Computed properties of LaSi6 (Cmcm)

This crystal was built from SrSi6 (Cmcm) by replacing Sr by Ba, then replacing Ba by La.

How was it computed?
We optimised the atoms and lattice with plane-wave LDA in VASP, keeping the symmetry. For comparison we relaxed it with the machine-learned potential PET-OMat-S and PBE (Quantum ESPRESSO).

Computing times, on virtual CPUs of a shared server
Method | k-points | One run
LDA (VASP) | 8×8×3 | not given
PBE (Quantum ESPRESSO) | 8×8×3 | 3.3 min on 8 CPUs
r2SCAN+D3(BJ) (GPAW) | 8×8×3 | not given
PET-OMat-S | n/a | under 1 s on 1 CPU
One run is the wall time to compute the 14-atom cell from scratch, at fixed geometry with those k-points, plus any analysis of its bands, orbitals and charges, which differs between methods.

The density of states is a broadened average over interpolated bands, and can be 20% or more from the value at the Fermi level itself.

Where are the atoms?
{"space_group": "Cmcm (No. 63)", "abc_angstrom": [4.473, 10.097, 11.18], "angles": [90, 90, 90], "sites": [["Si", "8f", 0, 0.0202, 0.6087], ["Si", "8f", 0, 0.2437, 0.534], ["Si", "8f", 0, 0.5604, 0.1451], ["La", "4c", 0, 0.2807, 0.25]]}

What does the calculation predict?
Formation energy (eV/atom): LDA gives −0.200, PET-OMat-S gives −0.147, PBE gives −0.141
Volume per atom (Å³): LDA gives 18.03, PET-OMat-S gives 18.74, PBE gives 18.80
Bulk modulus (GPa): PET-OMat-S gives 82
Density of states within 0.4 eV of E_F (states/eV per atom): LDA gives 0.43, PBE gives 0.44

It has no band gap in LDA, and the states at the Fermi level are mainly Si p and La d.

What is known of its stability?
At 0 K, PET-OMat-S finds no imaginary vibration in a supercell of 56 atoms.